Computed properties of LiZnBN2 (I-4m2)

LiZnBN2 was built from LiMgBN2 (I-4m2) by replacing Mg by Zn.

The geometry is from HSE06 (our DFT code, 420 eV cutoff) under symmetry constraints. Single-point runs followed with RPA@r2SCAN (VASP). Values from r2SCAN (our DFT code) and AM05+U (VASP; U = 7.5 eV on Zn d) follow a separate relaxation.

Computing times, on virtual CPUs of a shared AMD EPYC server
Method | k-points | One run
HSE06 (our DFT code) | 7×7×7 | 29 s on 2 CPUs
r2SCAN (our DFT code) | 7×7×7 | 17 s on 1 CPU
AM05+U (VASP) | 7×7×7 | not given
r2SCAN+rVV10 (VASP) | 7×7×7 | not given
TASK (VASP) | 7×7×7 | not given
RPA@r2SCAN (VASP) | n/a | not given
One run is the wall time to compute the 5-atom cell from scratch, at fixed geometry with those k-points, plus any analysis of its bands, orbitals and charges, which differs between methods. The RPA's time for a cell covers about twenty starts of its program, on the primitive cell and several k-meshes, which count as one run.

The RPA's numerical error is about 5 meV per atom in a crystal with a clear gap and 15 in one without, or at times three times that, so it doesn't resolve smaller differences.

The crystal is tetragonal (I-4m2). Its primitive cell in JSON:
{"lattice_angstrom": [[-3.6662, 0.0, 0.0], [0.0, 3.6662, 0.0], [1.8331, -1.8331, -4.5016]], "species": ["Li", "B", "N", "N", "Zn"], "fractional": [[0.0, 0.0, 0.0], [0.25, 0.75, 0.5], [0.398, 0.898, 0.7961], [0.102, 0.602, 0.2039], [0.5, 0.5, 0.0]]}

Li has 4 N at 2.05 Å; Zn has 4 N at 2.05 Å.

Property | HSE06 | r2SCAN | AM05+U | RPA@r2SCAN
Band gap (eV) | 3.26 | 2.30 | 2.50 | n/a
Formation energy (eV/atom) | −0.644 | −0.717 | n/a | −0.676
Volume per atom (Å³) | 12.10 | 11.99 | 11.47 | n/a
Mean static permittivity | n/a | n/a | 6.5 | n/a
Bulk modulus (GPa) | 99 | 101 | 98 | n/a
Harmonic-mean electron mass (m_e) | 0.450 | 0.435 | 0.450 | n/a
Harmonic-mean hole mass (m_e) | 0.81 | 0.86 | 0.90 | n/a

In HSE06 the gap is indirect. Local-orbital LDA in the program SIESTA disagrees on the formation energy, giving −0.922 eV/atom. The cohesive energies that follow leave out zero-point motion and spin-orbit coupling. Auxiliary-field quantum Monte Carlo (AFQMC, in our DFT code with VASP) gives a cohesive energy of 4.44 ± 0.05 eV/atom at the HSE06 geometry, while PBEsol gives 4.77, r2SCAN gives 4.47, Hartree-Fock gives 2.87 and the RPA on Hartree-Fock's orbitals gives 4.13.

At 0 K, PBEsol in our DFT code finds no imaginary vibration at the zone centre.